Relaxed structures: Ta6C3N

In Ta6C3N, every Ta atom was replaced by V or Nb. Each began in the structure of Ta6C3N, and the atoms and the lattice relaxed within its symmetry.

Ta6C3N (R3), relaxed in PBEsol (VASP):
{"group": "R3", "cell": {"a": 5.372, "c": 15.002}, "sites": [["C", "3a", 0, 0, 0.0895], ["C", "3a", 0, 0, 0.4106], ["C", "3a", 0, 0, 0.91], ["N", "3a", 0, 0, 0.5908], ["Ta", "9b", 0.0071, 0.34, 0.6667], ["Ta", "9b", 0.0087, 0.6687, 0.1668]]}

V6C3N (R3), relaxed in PBEsol (VASP):
{"group": "R3", "cell": {"a": 4.991, "c": 13.765}, "sites": [["C", "3a", 0, 0, 0.0926], ["C", "3a", 0, 0, 0.4064], ["C", "3a", 0, 0, 0.9079], ["N", "3a", 0, 0, 0.5929], ["V", "9b", 0.0134, 0.3424, 0.6669], ["V", "9b", 0.0154, 0.668, 0.1669]]}

Nb6C3N (R3), relaxed in PBEsol (VASP):
{"group": "R3", "cell": {"a": 5.381, "c": 15.051}, "sites": [["C", "3a", 0, 0, 0.0905], ["C", "3a", 0, 0, 0.5906], ["C", "3a", 0, 0, 0.9097], ["N", "3a", 0, 0, 0.4089], ["Nb", "9b", 0.0018, 0.3262, 0], ["Nb", "9b", 0.0018, 0.6778, 0.4998]]}

V6C3N (R3), held on the lattice of Ta6C3N, relaxed in r2SCAN (VASP):
{"group": "R3", "cell": {"a": 5.406, "c": 15.052}, "sites": [["C", "3a", 0, 0, 0.0937], ["C", "3a", 0, 0, 0.5956], ["C", "3a", 0, 0, 0.9045], ["N", "3a", 0, 0, 0.4044], ["V", "9b", 0.0003, 0.6899, 0.501], ["V", "9b", 0.0061, 0.3154, 0.9992]]}

V6C3N (R3), held on the lattice of Ta6C3N, relaxed in PBEsol (VASP):
{"group": "R3", "cell": {"a": 5.373, "c": 15.002}, "sites": [["C", "3a", 0, 0, 0.0944], ["C", "3a", 0, 0, 0.4055], ["C", "3a", 0, 0, 0.9068], ["N", "3a", 0, 0, 0.5942], ["V", "9b", 0.0254, 0.3537, 0.6671], ["V", "9b", 0.0261, 0.6678, 0.1663]]}
